Relaxed structures: NiCo3Si8

One point defect at a time was put into NiCo3Si8: Si vacancy (next to 4 Co); Co-on-Si antisite (next to 4 Co); Si interstitial. The perfect cell has 24 atoms. Its lattice was held, and the atoms relaxed.

A neutral Si vacancy (next to 4 Co) in NiCo3Si8 (Cmmm), 24-atom cell, relaxed in PBEsol (VASP):
23
Lattice="0 0 7.5151 3.7693 -5.3227 3.7575 3.7693 5.3227 3.7575" pbc="T T T"
Si 3.769 -3.975 3.758
Si 3.769 -1.325 3.758
Si 3.769 1.337 3.758
Co 1.887 2.663 3.758
Si 3.769 3.961 3.758
Ni 3.769 -5.32 5.644
Si 1.901 -1.34 5.642
Si 5.638 -1.34 5.642
Co 3.769 0.005 5.647
Si 1.908 1.342 5.632
Si 5.631 1.342 5.632
Si 3.769 -3.957 7.515
Si 3.769 -1.335 7.515
Co 1.889 2.653 7.515
Co 5.649 2.653 7.515
Si 3.769 3.958 7.515
Ni 3.769 -5.32 9.386
Si 1.901 -1.34 9.388
Si 5.638 -1.34 9.388
Co 3.769 0.005 9.383
Si 1.908 1.342 9.398
Si 5.631 1.342 9.398
Co 5.652 2.663 11.273

A neutral Co-on-Si antisite (next to 4 Co) in NiCo3Si8 (Cmmm), 24-atom cell, spin-polarized, relaxed in PBEsol (VASP):
24
Lattice="0 0 7.5151 3.7693 -5.3227 3.7575 3.7693 5.3227 3.7575" pbc="T T T"
Ni 0 -0.001 1.879
Si 3.769 -3.955 3.758
Si 3.769 -1.327 3.758
Si 3.769 1.319 3.758
Co 1.894 2.67 3.758
Si 3.769 3.96 3.758
Si 1.915 -1.341 5.63
Si 5.623 -1.341 5.63
Ni 0 -0.001 5.636
Co 3.769 0.001 5.642
Si 1.924 1.343 5.646
Si 5.615 1.343 5.646
Si 3.769 -3.957 7.515
Si 3.769 -1.313 7.515
Co 3.769 1.323 7.515
Co 1.887 2.656 7.515
Co 5.651 2.656 7.515
Si 3.769 3.939 7.515
Si 1.915 -1.341 9.4
Si 5.623 -1.341 9.4
Co 3.769 0.001 9.389
Si 1.924 1.343 9.384
Si 5.615 1.343 9.384
Co 5.644 2.67 11.273
